Relaxed structures: BeZn3O4

In BeZn3O4, every Zn atom was replaced by Mg, Co or Cd. Each began in the structure of BeZn3O4, and the atoms and the lattice relaxed within its symmetry.

BeZn3O4 (P3m1), unstable to distortion according to a learned potential, relaxed in PBEsol (VASP):
{"group": "P3m1", "cell": {"a": 3.089, "c": 10.276}, "sites": [["Be", "1b", "1/3", "2/3", 0.5077], ["O", "1b", "1/3", "2/3", 0.1925], ["O", "1b", "1/3", "2/3", 0.6623], ["O", "1c", "2/3", "1/3", 0.4602], ["O", "1c", "2/3", "1/3", 0.9269], ["Zn", "1b", "1/3", "2/3", 0.0034], ["Zn", "1c", "2/3", "1/3", 0.2696], ["Zn", "1c", "2/3", "1/3", 0.7379]]}
